Relaxed structures: Nb6CN2

Biaxial strain was applied to Nb6CN2 in the (0001) plane. Positive strain is tensile. The atoms and the rest of the lattice relaxed, so that the only stress is the imposed one.

Nb6CN2 (P-3m1), -1% biaxial strain in the (0001) plane, relaxed in r2SCAN (VASP):
{"group": "P-3m1", "cell": {"a": 3.099, "c": 14.775}, "sites": [["C", "1b", 0, 0, 0.5], ["N", "2c", 0, 0, 0.1656], ["Nb", "2d", "1/3", "2/3", 0.0824], ["Nb", "2d", "1/3", "2/3", 0.4151], ["Nb", "2d", "1/3", "2/3", 0.7518]]}

Nb6CN2 (P-3m1), -1% biaxial strain in the (0001) plane, relaxed in PBEsol (GPAW):
{"group": "P-3m1", "cell": {"a": 3.081, "c": 14.603}, "sites": [["C", "1b", 0, 0, 0.5], ["N", "2c", 0, 0, 0.1655], ["Nb", "2d", "1/3", "2/3", 0.0833], ["Nb", "2d", "1/3", "2/3", 0.4152], ["Nb", "2d", "1/3", "2/3", 0.7531]]}

Nb6CN2 (P-3m1), -2% biaxial strain in the (0001) plane, relaxed in r2SCAN (VASP):
{"group": "P-3m1", "cell": {"a": 3.067, "c": 14.915}, "sites": [["C", "1b", 0, 0, 0.5], ["N", "2c", 0, 0, 0.1657], ["Nb", "2d", "1/3", "2/3", 0.082], ["Nb", "2d", "1/3", "2/3", 0.4152], ["Nb", "2d", "1/3", "2/3", 0.751]]}

Nb6CN2 (P-3m1), -2% biaxial strain in the (0001) plane, relaxed in PBEsol (GPAW):
{"group": "P-3m1", "cell": {"a": 3.05, "c": 14.728}, "sites": [["C", "1b", 0, 0, 0.5], ["N", "2c", 0, 0, 0.1656], ["Nb", "2d", "1/3", "2/3", 0.0828], ["Nb", "2d", "1/3", "2/3", 0.4151], ["Nb", "2d", "1/3", "2/3", 0.7523]]}

Nb6CN2 (P-3m1), -3% biaxial strain in the (0001) plane, relaxed in r2SCAN (VASP):
{"group": "P-3m1", "cell": {"a": 3.036, "c": 15.057}, "sites": [["C", "1b", 0, 0, 0.5], ["N", "2c", 0, 0, 0.1657], ["Nb", "2d", "1/3", "2/3", 0.0814], ["Nb", "2d", "1/3", "2/3", 0.4153], ["Nb", "2d", "1/3", "2/3", 0.7502]]}

Nb6CN2 (P-3m1), -3% biaxial strain in the (0001) plane, relaxed in PBEsol (GPAW):
{"group": "P-3m1", "cell": {"a": 3.019, "c": 14.869}, "sites": [["C", "1b", 0, 0, 0.5], ["N", "2c", 0, 0, 0.1657], ["Nb", "2d", "1/3", "2/3", 0.0823], ["Nb", "2d", "1/3", "2/3", 0.4151], ["Nb", "2d", "1/3", "2/3", 0.7514]]}

Nb6CN2 (P-3m1), -3% biaxial strain in the (0001) plane, other dimensions held, relaxed in r2SCAN (VASP):
{"group": "P-3m1", "cell": {"a": 3.036, "c": 14.653}, "sites": [["C", "1b", 0, 0, 0.5], ["N", "2c", 0, 0, 0.1658], ["Nb", "2d", "1/3", "2/3", 0.0815], ["Nb", "2d", "1/3", "2/3", 0.4144], ["Nb", "2d", "1/3", "2/3", 0.7503]]}

Nb6CN2 (P-3m1), -3% biaxial strain in the (0001) plane, other dimensions held, relaxed in PBEsol (GPAW):
{"group": "P-3m1", "cell": {"a": 3.019, "c": 14.496}, "sites": [["C", "1b", 0, 0, 0.5], ["N", "2c", 0, 0, 0.1657], ["Nb", "2d", "1/3", "2/3", 0.0821], ["Nb", "2d", "1/3", "2/3", 0.4143], ["Nb", "2d", "1/3", "2/3", 0.7514]]}
